Relaxed structures: LiAg2SbI6

In LiAg2SbI6, every Ag atom was replaced by Na, Cu or Au. Each began in the structure of LiAg2SbI6, and the atoms and the lattice relaxed within its symmetry.

LiAg2SbI6 (P4/m), unstable to distortion according to a learned potential, relaxed in PBE+D3(BJ) (ABINIT):
{"group": "P4/m", "cell": {"a": 7.898, "c": 5.573}, "sites": [["Ag", "2e", 0, 0.5, 0], ["I", "1a", 0, 0, 0], ["I", "1c", 0.5, 0.5, 0], ["I", "4k", 0.1596, 0.3338, 0.5], ["Li", "1b", 0, 0, 0.5], ["Sb", "1d", 0.5, 0.5, 0.5]]}

LiNa2SbI6 (P4/m), unstable to distortion according to a learned potential, relaxed in PBE+D3(BJ) (CP2K):
{"group": "P4/m", "cell": {"a": 7.997, "c": 5.885}, "sites": [["I", "1a", 0, 0, 0], ["I", "1c", 0.5, 0.5, 0], ["I", "4k", 0.1663, 0.3275, 0.5], ["Li", "1b", 0, 0, 0.5], ["Na", "2e", 0, 0.5, 0], ["Sb", "1d", 0.5, 0.5, 0.5]]}

LiCu2SbI6 (P4/m), unstable to distortion according to a learned potential, relaxed in PBE+D3(BJ) (CP2K):
{"group": "P4/m", "cell": {"a": 7.955, "c": 5.504}, "sites": [["Cu", "2e", 0, 0.5, 0], ["I", "1a", 0, 0, 0], ["I", "1c", 0.5, 0.5, 0], ["I", "4k", 0.1561, 0.3386, 0.5], ["Li", "1b", 0, 0, 0.5], ["Sb", "1d", 0.5, 0.5, 0.5]]}

LiAu2SbI6 (P4/m), unstable to distortion according to a learned potential, relaxed in PBE+D3(BJ) (ABINIT):
{"group": "P4/m", "cell": {"a": 7.913, "c": 5.449}, "sites": [["Au", "2e", 0, 0.5, 0], ["I", "1a", 0, 0, 0], ["I", "1c", 0.5, 0.5, 0], ["I", "4k", 0.1574, 0.3356, 0.5], ["Li", "1b", 0, 0, 0.5], ["Sb", "1d", 0.5, 0.5, 0.5]]}

LiNa2SbI6 (P4/m), held on the lattice of LiAg2SbI6, relaxed in PBE (VASP):
{"group": "P4/m", "cell": {"a": 8.309, "c": 5.573}, "sites": [["I", "1a", 0, 0, 0], ["I", "1c", 0.5, 0.5, 0], ["I", "4k", 0.1737, 0.337, 0.5], ["Li", "1b", 0, 0, 0.5], ["Na", "2e", 0, 0.5, 0], ["Sb", "1d", 0.5, 0.5, 0.5]]}

LiNa2SbI6 (P4/m), held on the lattice of LiAg2SbI6, relaxed in PBE+D3(BJ) (CP2K):
{"group": "P4/m", "cell": {"a": 7.939, "c": 5.621}, "sites": [["I", "1a", 0, 0, 0], ["I", "1c", 0.5, 0.5, 0], ["I", "4k", 0.1653, 0.3271, 0.5], ["Li", "1b", 0, 0, 0.5], ["Na", "2e", 0, 0.5, 0], ["Sb", "1d", 0.5, 0.5, 0.5]]}
